Computed properties of RbSrLaTeO6 (F-43m)

RbSrLaTeO6 was built from KSrLaWO6 (F-43m) by replacing K by Rb, then replacing W by Te.

Structure relaxed by PBE in the program Quantum ESPRESSO. Also run on that structure: G0W0@PBE (VASP) and SCAN (VASP). Relaxed separately: the machine-learned potential MACE-MPA-0.

Computing times, on virtual CPUs of a shared server
Method | k-points | One run
PBE (Quantum ESPRESSO) | 5×5×5 | 3.1 min on 2 CPUs
SCAN (VASP) | 5×5×5 | not given
HSE06@PBE (GPAW) | 3×3×3 | not given
G0W0@PBE (VASP) | 2×2×2 | not given
MACE-MPA-0 | n/a | under 1 s on 1 CPU
One run is the wall time to compute the 10-atom cell from scratch, at fixed geometry with those k-points, plus any analysis of its bands, orbitals and charges, which differs between methods.

A machine-learned potential finds that this structure, once disturbed, distorts and gains at least 15 meV per atom. The G0W0@PBE gap is rough, as its k-mesh is coarse. Spin-orbit coupling is left out of the properties listed below, though the crystal holds Te.

data_RbSrLaTeO6
_symmetry_space_group_name_H-M 'F-43m'
_symmetry_Int_Tables_number 216
_cell_length_a 8.639
_cell_length_b 8.639
_cell_length_c 8.639
_cell_angle_alpha 90
_cell_angle_beta 90
_cell_angle_gamma 90
loop_
_atom_site_label
_atom_site_fract_x
_atom_site_fract_y
_atom_site_fract_z
O1 0 0 0.2729
Rb1 0.25 0.25 0.75
Sr1 0.25 0.25 0.25
La1 0 0 0
Te1 0 0 0.5

La has 6 O at 2.36 Å; Te has 6 O at 1.96 Å.

Band gap (eV): PBE gives 2.96, G0W0@PBE gives 5.07, SCAN gives 3.49
Formation energy (eV/atom): PBE gives −2.122
Volume per atom (Å³): PBE gives 16.12, MACE-MPA-0 gives 16.01
Harmonic-mean electron mass (m_e): PBE gives 0.561, SCAN gives 0.540

In PBE the gap is nearly direct; the valence edge is mainly O p; the conduction edge is mainly O p and Te s. In GPAW, PBE gives a band gap of 3.21 eV.

At 0 K, MACE-MPA-0 finds it unstable, with imaginary vibration at the zone centre (down to 122i cm⁻¹).